Relaxed structures: In4Sb3P

In In4Sb3P, every In atom was replaced by Al or Ga. Each began in the structure of In4Sb3P, and the atoms and the lattice relaxed within its symmetry.

Ga4Sb3P (P-43m), held on the lattice of In4Sb3P, relaxed in PBEsol (VASP):
{"group": "P-43m", "cell": {"a": 6.361}, "sites": [["Ga", "4e", 0.2627, 0.2627, 0.2627], ["P", "1b", 0.5, 0.5, 0.5], ["Sb", "3d", 0, 0, 0.5]]}
